Relaxed structures: Pd8Se7S

Hydrostatic pressure was applied to Pd8Se7S. The atoms and the lattice relaxed at each pressure.

Pd8Se7S (P1), at 1.5 GPa, relaxed in r2SCAN (VASP):
16
Lattice="6.7392 0.0213 -0.0011 0.0213 6.6946 0.0021 -0.0012 0.0022 6.8933" pbc="T T T"
Pd 3.112 1.77 0.03
Pd 0.049 3.321 0.039
S 1.31 2.07 1.554
Se 5.481 4.697 1.601
Pd 0.031 0.078 1.694
Se 2.091 5.415 1.846
Se 4.658 1.349 1.874
Pd 1.736 3.514 3.376
Pd 3.387 6.702 3.449
Pd 4.998 3.176 3.468
Se 2.086 5.353 5
Se 4.645 1.314 5.059
Pd 6.755 6.698 5.191
Se 1.3 2.038 5.287
Se 5.473 4.631 5.349
Pd 3.606 4.954 6.892

Pd8Se7S (P1), at 1.5 GPa, relaxed in PBEsol (VASP):
16
Lattice="6.6719 0.0247 0.0024 0.0247 6.6184 0.0002 0.0025 0.0003 6.8496" pbc="T T T"
Pd 3.098 1.774 0.033
Pd 0.057 3.28 0.041
S 1.31 2.042 1.538
Se 5.419 4.656 1.586
Pd 0.032 0.084 1.665
Se 2.065 5.346 1.839
Se 4.615 1.347 1.867
Pd 1.728 3.453 3.35
Pd 4.94 3.162 3.448
Pd 3.36 6.625 3.429
Se 4.608 1.312 5.026
Se 2.064 5.276 4.965
Pd 6.694 6.624 5.176
Se 1.306 2.006 5.253
Se 5.416 4.582 5.326
Pd 3.556 4.875 6.85

Pd8Se7S (P1), at 3 GPa, relaxed in r2SCAN (VASP):
16
Lattice="6.7097 0.0233 -0.0013 0.0232 6.6634 0.0032 -0.0013 0.0033 6.8682" pbc="T T T"
Pd 3.101 1.765 0.03
Pd 0.05 3.305 0.04
S 1.307 2.059 1.551
Se 5.456 4.68 1.597
Pd 0.031 0.079 1.688
Se 2.082 5.389 1.838
Se 4.639 1.347 1.865
Pd 1.732 3.495 3.364
Pd 3.375 6.672 3.437
Pd 4.973 3.167 3.456
Se 4.626 1.313 5.042
Se 2.077 5.326 4.984
Pd 6.727 6.669 5.173
Se 1.297 2.028 5.265
Se 5.448 4.614 5.329
Pd 3.589 4.93 6.868

Pd8Se7S (P1), at 3 GPa, relaxed in PBEsol (VASP):
16
Lattice="6.6443 0.0279 0.0027 0.0279 6.5873 0.0009 0.0028 0.001 6.8279" pbc="T T T"
Pd 3.088 1.77 0.033
Pd 0.059 3.264 0.041
S 1.309 2.031 1.536
Se 5.396 4.639 1.584
Pd 0.032 0.084 1.66
Se 2.059 5.32 1.832
Se 4.597 1.346 1.86
Pd 1.727 3.435 3.34
Pd 4.915 3.154 3.437
Pd 3.35 6.595 3.42
Se 4.591 1.312 5.012
Se 2.058 5.25 4.952
Se 1.304 1.996 5.233
Pd 6.67 6.596 5.161
Se 5.394 4.565 5.308
Pd 3.542 4.852 6.829

Pd8Se7S (P1), at 4.5 GPa, relaxed in r2SCAN (VASP):
16
Lattice="6.6822 0.0252 -0.0012 0.0252 6.6338 0.0044 -0.0013 0.0047 6.8448" pbc="T T T"
Pd 3.091 1.76 0.03
Pd 0.052 3.29 0.041
S 1.306 2.049 1.549
Se 5.433 4.664 1.594
Pd 0.031 0.079 1.682
Se 2.074 5.364 1.832
Se 4.621 1.346 1.857
Pd 4.95 3.158 3.444
Pd 1.729 3.477 3.353
Pd 3.363 6.645 3.427
Se 4.609 1.312 5.027
Se 2.069 5.301 4.97
Se 1.294 2.018 5.246
Pd 6.702 6.643 5.156
Se 5.425 4.597 5.309
Pd 3.574 4.909 6.845

Pd8Se7S (P1), at 4.5 GPa, relaxed in PBEsol (VASP):
16
Lattice="6.6186 0.0313 0.003 0.0313 6.5578 0.002 0.0031 0.0021 6.8076" pbc="T T T"
Pd 3.078 1.765 0.033
Pd 0.06 3.249 0.042
S 1.308 2.021 1.535
Se 5.376 4.624 1.582
Pd 0.032 0.085 1.654
Se 2.053 5.296 1.827
Se 4.58 1.346 1.853
Pd 1.726 3.418 3.33
Pd 4.893 3.146 3.427
Pd 3.341 6.568 3.411
Se 2.053 5.225 4.94
Se 4.574 1.311 4.999
Pd 6.648 6.571 5.147
Se 1.303 1.986 5.216
Se 5.374 4.549 5.291
Pd 3.53 4.831 6.81
